Relaxed structures: BaCu2GaS4

Films of BaCu2GaS4 with (100) faces were cut to different thicknesses. Each has the bulk's composition, and bare surfaces. Indices refer to the conventional cell of the ordered crystal (I-42m). The in-plane lattice was held at the bulk's, and all atoms relaxed.

The (100) surface of BaCu2GaS4 (I-42m), 6.3 Å film, relaxed in r2SCAN:
16
Lattice="6.4053 0 0 0 8.2264 0 0 0 18.7061" pbc="T T F"
S 1.791 1.447 6.489
S 4.614 6.78 6.489
Ga 3.203 0 7.472
Ba 3.203 4.113 7.522
Cu 0.424 1.69 8.209
Cu 5.982 6.536 8.209
S 4.673 1.388 8.758
S 1.733 6.838 8.758
S 1.47 2.725 9.948
S 4.935 5.501 9.948
Cu 3.626 2.423 10.497
Cu 2.779 5.804 10.497
Ba 0 0 11.184
Ga 0 4.113 11.234
S 4.994 2.667 12.218
S 1.412 5.56 12.218

The (100) surface of BaCu2GaS4 (I-42m), 6.3 Å film, relaxed in PBEsol:
16
Lattice="6.3333 0 0 0 8.115 0 0 0 18.7061" pbc="T T F"
S 1.763 1.454 6.487
S 4.57 6.661 6.487
Ga 3.167 0 7.469
Ba 3.167 4.058 7.564
Cu 0.44 1.667 8.222
Cu 5.894 6.448 8.222
S 4.635 1.377 8.757
S 1.698 6.738 8.757
S 1.468 2.681 9.949
S 4.865 5.434 9.949
Cu 3.606 2.39 10.484
Cu 2.727 5.725 10.484
Ba 0 0 11.142
Ga 0 4.058 11.237
S 4.93 2.603 12.219
S 1.403 5.512 12.219

The (100) surface of BaCu2GaS4 (I-42m), 9.5 Å film, relaxed in r2SCAN (doubtful: the cell's symmetry or starting geometry may have kept it from a lower structure):
24
Lattice="6.4053 0 0 0 8.2264 0 0 0 21.8728" pbc="T T F"
S 1.773 1.387 6.447
S 4.632 6.84 6.447
Ga 3.203 0 7.525
Ba 3.203 4.113 7.493
Cu 0.222 1.543 7.993
Cu 6.183 6.683 7.993
S 4.537 1.437 8.834
S 1.868 6.789 8.834
S 1.363 2.768 9.691
S 5.043 5.458 9.691
Ba 0 0 10.936
Cu 3.203 2.293 10.936
Ga 0 4.113 10.936
Cu 3.203 5.934 10.936
S 5.043 2.768 12.181
S 1.363 5.458 12.181
S 1.868 1.437 13.039
S 4.537 6.789 13.039
Cu 6.183 1.543 13.88
Cu 0.222 6.683 13.88
Ga 3.203 0 14.348
Ba 3.203 4.113 14.38
S 4.632 1.387 15.426
S 1.773 6.84 15.426

The (100) surface of BaCu2GaS4 (I-42m), 9.5 Å film, relaxed in PBEsol (doubtful: the cell's symmetry or starting geometry may have kept it from a lower structure):
24
Lattice="6.3333 0 0 0 8.115 0 0 0 21.8728" pbc="T T F"
S 1.733 1.373 6.486
S 4.6 6.742 6.486
Ga 3.167 0 7.567
Ba 3.167 4.058 7.557
Cu 0.21 1.475 8.05
Cu 6.123 6.64 8.05
S 4.468 1.432 8.9
S 1.865 6.683 8.9
S 1.355 2.704 9.693
S 4.979 5.411 9.693
Ba 0 0 10.936
Cu 3.167 2.176 10.936
Ga 0 4.058 10.936
Cu 3.167 5.939 10.936
S 4.979 2.704 12.179
S 1.355 5.411 12.179
S 1.865 1.432 12.973
S 4.468 6.683 12.973
Cu 6.123 1.475 13.823
Cu 0.21 6.64 13.823
Ga 3.167 0 14.306
Ba 3.167 4.058 14.316
S 4.6 1.373 15.387
S 1.733 6.742 15.387

The (100) surface of BaCu2GaS4 (I-42m), 12.7 Å film, relaxed in r2SCAN:
32
Lattice="6.4053 0 0 0 8.2264 0 0 0 25.0395" pbc="T T F"
S 1.799 1.44 6.08
S 4.607 6.786 6.08
Ga 3.203 0 7.089
Ba 3.203 4.113 7.107
Cu 0.383 1.618 7.757
Cu 6.022 6.608 7.757
S 4.65 1.389 8.368
S 1.755 6.837 8.368
S 1.417 2.746 9.453
S 4.988 5.481 9.453
Cu 3.546 2.418 10.065
Cu 2.859 5.808 10.065
Ga 0 4.113 10.731
Ba 0 0 10.979
S 4.931 2.77 11.784
S 1.474 5.457 11.784
S 1.728 1.343 13.256
S 4.677 6.883 13.256
Ba 3.203 4.113 14.06
Ga 3.203 0 14.309
Cu 0.344 1.695 14.975
Cu 6.061 6.531 14.975
S 4.62 1.367 15.587
S 1.785 6.859 15.587
S 1.447 2.724 16.671
S 4.958 5.503 16.671
Cu 3.586 2.495 17.282
Cu 2.819 5.732 17.282
Ba 0 0 17.933
Ga 0 4.113 17.951
S 5.001 2.673 18.959
S 1.404 5.553 18.959

The (100) surface of BaCu2GaS4 (I-42m), 12.7 Å film, relaxed in PBEsol:
32
Lattice="6.3333 0 0 0 8.115 0 0 0 25.0395" pbc="T T F"
S 1.771 1.444 6.136
S 4.563 6.671 6.136
Ga 3.167 0 7.147
Ba 3.167 4.058 7.191
Cu 0.397 1.603 7.827
Cu 5.936 6.512 7.827
S 4.611 1.384 8.425
S 1.723 6.731 8.425
S 1.417 2.714 9.508
S 4.916 5.401 9.508
Cu 3.529 2.409 10.107
Cu 2.805 5.706 10.107
Ga 0 4.058 10.802
Ba 0 0 10.967
S 4.871 2.693 11.844
S 1.462 5.422 11.844
S 1.704 1.364 13.196
S 4.629 6.751 13.196
Ba 3.167 4.058 14.072
Ga 3.167 0 14.238
Cu 0.362 1.648 14.933
Cu 5.971 6.467 14.933
S 4.584 1.344 15.532
S 1.749 6.771 15.532
S 1.444 2.673 16.614
S 4.889 5.442 16.614
Cu 3.564 2.454 17.213
Cu 2.769 5.661 17.213
Ba 0 0 17.848
Ga 0 4.058 17.893
S 4.937 2.614 18.904
S 1.396 5.501 18.904

The (100) surface of BaCu2GaS4 (I-42m), 15.8 Å film, relaxed in r2SCAN (doubtful: the cell's symmetry or starting geometry may have kept it from a lower structure):
40
Lattice="6.4053 0 0 0 8.2264 0 0 0 28.2062" pbc="T T F"
S 1.759 1.371 6.434
S 4.647 6.855 6.434
Ba 3.203 4.113 7.429
Ga 3.203 0 7.508
Cu 0.242 1.58 8.014
Cu 6.163 6.647 8.014
S 4.53 1.446 8.826
S 1.875 6.781 8.826
S 1.402 2.822 9.661
S 5.004 5.404 9.661
Cu 3.29 2.162 10.818
Cu 3.116 6.064 10.818
Ba 0 0 10.938
Ga 0 4.113 10.921
S 5.148 2.681 12.171
S 1.258 5.546 12.171
S 1.935 1.407 12.832
S 4.47 6.819 12.832
Ga 3.203 0 14.103
Cu 0 1.967 14.103
Ba 3.203 4.113 14.103
Cu 0 6.259 14.103
S 4.47 1.407 15.374
S 1.935 6.819 15.374
S 1.258 2.681 16.035
S 5.148 5.546 16.035
Ba 0 0 17.269
Ga 0 4.113 17.285
Cu 3.116 2.162 17.388
Cu 3.29 6.064 17.388
S 5.004 2.822 18.545
S 1.402 5.404 18.545
S 1.875 1.446 19.381
S 4.53 6.781 19.381
Cu 6.163 1.58 20.192
Cu 0.242 6.647 20.192
Ga 3.203 0 20.698
Ba 3.203 4.113 20.777
S 4.647 1.371 21.772
S 1.759 6.855 21.772

The (100) surface of BaCu2GaS4 (I-42m), 15.8 Å film, relaxed in PBEsol (doubtful: the cell's symmetry or starting geometry may have kept it from a lower structure):
40
Lattice="6.3333 0 0 0 8.115 0 0 0 28.2062" pbc="T T F"
S 1.726 1.368 6.507
S 4.608 6.747 6.507
Ba 3.167 4.058 7.526
Ga 3.167 0 7.58
Cu 0.244 1.523 8.109
Cu 6.089 6.592 8.109
S 4.478 1.437 8.91
S 1.855 6.678 8.91
S 1.4 2.767 9.712
S 4.934 5.348 9.712
Cu 3.256 2.086 10.865
Cu 3.077 6.029 10.865
Ba 0 0 10.987
Ga 0 4.058 10.969
S 5.082 2.617 12.218
S 1.252 5.498 12.218
S 1.919 1.414 12.825
S 4.414 6.701 12.825
Ga 3.167 0 14.103
Cu 0 1.945 14.103
Ba 3.167 4.058 14.103
Cu 0 6.17 14.103
S 4.414 1.414 15.382
S 1.919 6.701 15.382
S 1.252 2.617 15.989
S 5.082 5.498 15.989
Ba 0 0 17.219
Ga 0 4.058 17.237
Cu 3.077 2.086 17.342
Cu 3.256 6.029 17.342
S 4.934 2.767 18.494
S 1.4 5.348 18.494
S 1.855 1.437 19.296
S 4.478 6.678 19.296
Cu 6.089 1.523 20.097
Cu 0.244 6.592 20.097
Ga 3.167 0 20.626
Ba 3.167 4.058 20.681
S 4.608 1.368 21.699
S 1.726 6.747 21.699
